Relaxed structures: LaYAu2Bi4

A uniaxial stress strained LaYAu2Bi4 along [100]. Positive strain is tensile. The atoms and the rest of the lattice relaxed, so that the only stress is the imposed one.

LaYAu2Bi4 (P4mm), -2% uniaxial strain along [100], relaxed in PBEsol (VASP):
{"group": "Pmm2", "cell": {"a": 4.555, "b": 4.659, "c": 9.785}, "sites": [["Au", "1b", 0, 0.5, 0.9914], ["Au", "1c", 0.5, 0, 0.9922], ["Bi", "1a", 0, 0, 0.8038], ["Bi", "1b", 0, 0.5, 0.5083], ["Bi", "1c", 0.5, 0, 0.5086], ["Bi", "1d", 0.5, 0.5, 0.1859], ["La", "1a", 0, 0, 0.2378], ["Y", "1d", 0.5, 0.5, 0.7722]]}

LaYAu2Bi4 (P4mm), -1% uniaxial strain along [100], relaxed in PBEsol (VASP):
{"group": "Pmm2", "cell": {"a": 4.602, "b": 4.653, "c": 9.723}, "sites": [["Au", "1b", 0, 0.5, 0.9915], ["Au", "1c", 0.5, 0, 0.9918], ["Bi", "1a", 0, 0, 0.8037], ["Bi", "1b", 0, 0.5, 0.5084], ["Bi", "1c", 0.5, 0, 0.5085], ["Bi", "1d", 0.5, 0.5, 0.1863], ["La", "1a", 0, 0, 0.2365], ["Y", "1d", 0.5, 0.5, 0.7732]]}

LaYAu2Bi4 (P4mm), +1% uniaxial strain along [100], relaxed in PBEsol (VASP):
{"group": "Pmm2", "cell": {"a": 4.642, "b": 4.695, "c": 9.602}, "sites": [["Au", "1b", 0, 0.5, 0.0086], ["Au", "1c", 0.5, 0, 0.0084], ["Bi", "1a", 0, 0, 0.1969], ["Bi", "1b", 0, 0.5, 0.4916], ["Bi", "1c", 0.5, 0, 0.4913], ["Bi", "1d", 0.5, 0.5, 0.8123], ["La", "1a", 0, 0, 0.7659], ["Y", "1d", 0.5, 0.5, 0.2251]]}

LaYAu2Bi4 (P4mm), +2% uniaxial strain along [100], relaxed in PBEsol (VASP) (doubtful):
{"group": "Pmm2", "cell": {"a": 4.635, "b": 4.741, "c": 9.548}, "sites": [["Au", "1b", 0, 0.5, 0.0087], ["Au", "1c", 0.5, 0, 0.0085], ["Bi", "1a", 0, 0, 0.1971], ["Bi", "1b", 0, 0.5, 0.4918], ["Bi", "1c", 0.5, 0, 0.4911], ["Bi", "1d", 0.5, 0.5, 0.8116], ["La", "1a", 0, 0, 0.767], ["Y", "1d", 0.5, 0.5, 0.2243]]}

LaYAu2Bi4 (P4mm), +2% uniaxial strain along [100], other dimensions held, relaxed in PBEsol (VASP):
{"group": "Pmm2", "cell": {"a": 4.648, "b": 4.741, "c": 9.66}, "sites": [["Au", "1b", 0, 0.5, 0.009], ["Au", "1c", 0.5, 0, 0.0087], ["Bi", "1a", 0, 0, 0.1957], ["Bi", "1b", 0, 0.5, 0.4914], ["Bi", "1c", 0.5, 0, 0.491], ["Bi", "1d", 0.5, 0.5, 0.8139], ["La", "1a", 0, 0, 0.7667], ["Y", "1d", 0.5, 0.5, 0.2237]]}
